Relaxed structures: CsK3Hg4Sb4

A uniaxial stress strained CsK3Hg4Sb4 along [100]. Positive strain is tensile. Indices refer to the conventional cell of the ordered crystal (P2/m). On the hexagonal axes of the simpler crystal in which K and Cs aren't told apart, [100] is of the type <10-10>. The atoms and the rest of the lattice relaxed, so that the only stress is the imposed one.

CsK3Hg4Sb4 (P2/m), relaxed in PBE (VASP):
{"group": "P2/m", "cell": {"a": 8.512, "b": 4.913, "c": 10.908, "beta": 90.22}, "sites": [["Cs", "1e", 0.5, 0.5, 0], ["Hg", "2m", 0.3316, 0, 0.2679], ["Hg", "2n", 0.167, 0.5, 0.7297], ["K", "1a", 0, 0, 0], ["K", "1c", 0, 0, 0.5], ["K", "1h", 0.5, 0.5, 0.5], ["Sb", "2m", 0.3333, 0, 0.7388], ["Sb", "2n", 0.1632, 0.5, 0.2514]]}

CsK3Hg4Sb4 (P2/m), +1.5% uniaxial strain along [100], relaxed in PBE (VASP):
{"group": "P2/m", "cell": {"a": 8.64, "b": 4.863, "c": 10.911, "beta": 90.03}, "sites": [["Cs", "1e", 0.5, 0.5, 0], ["Hg", "2m", 0.3342, 0, 0.7322], ["Hg", "2n", 0.1645, 0.5, 0.2688], ["K", "1a", 0, 0, 0], ["K", "1c", 0, 0, 0.5], ["K", "1h", 0.5, 0.5, 0.5], ["Sb", "2m", 0.3357, 0, 0.2623], ["Sb", "2n", 0.1611, 0.5, 0.7494]]}

CsK3Hg4Sb4 (P2/m), +3% uniaxial strain along [100], relaxed in PBE (VASP):
{"group": "P2/m", "cell": {"a": 8.767, "b": 4.835, "c": 10.893, "beta": 90.21}, "sites": [["Cs", "1e", 0.5, 0.5, 0], ["Hg", "2m", 0.3345, 0, 0.7322], ["Hg", "2n", 0.164, 0.5, 0.2682], ["K", "1a", 0, 0, 0], ["K", "1c", 0, 0, 0.5], ["K", "1h", 0.5, 0.5, 0.5], ["Sb", "2m", 0.3375, 0, 0.2628], ["Sb", "2n", 0.1591, 0.5, 0.7497]]}

CsK3Hg4Sb4 (P2/m), +4.5% uniaxial strain along [100], relaxed in PBE (VASP):
{"group": "P2/m", "cell": {"a": 8.895, "b": 4.811, "c": 10.874, "beta": 90.37}, "sites": [["Cs", "1e", 0.5, 0.5, 0], ["Hg", "2m", 0.3343, 0, 0.7321], ["Hg", "2n", 0.164, 0.5, 0.2679], ["K", "1a", 0, 0, 0], ["K", "1c", 0, 0, 0.5], ["K", "1h", 0.5, 0.5, 0.5], ["Sb", "2m", 0.339, 0, 0.2632], ["Sb", "2n", 0.1575, 0.5, 0.7499]]}

CsK3Hg4Sb4 (P2/m), +4.5% uniaxial strain along [100], other dimensions held, relaxed in PBE (VASP):
{"group": "P2/m", "cell": {"a": 8.895, "b": 4.913, "c": 10.906, "beta": 90.24}, "sites": [["Cs", "1e", 0.5, 0.5, 0], ["Hg", "2m", 0.3336, 0, 0.2668], ["Hg", "2n", 0.1648, 0.5, 0.7325], ["K", "1a", 0, 0, 0], ["K", "1c", 0, 0, 0.5], ["K", "1h", 0.5, 0.5, 0.5], ["Sb", "2m", 0.3377, 0, 0.7369], ["Sb", "2n", 0.1586, 0.5, 0.2512]]}
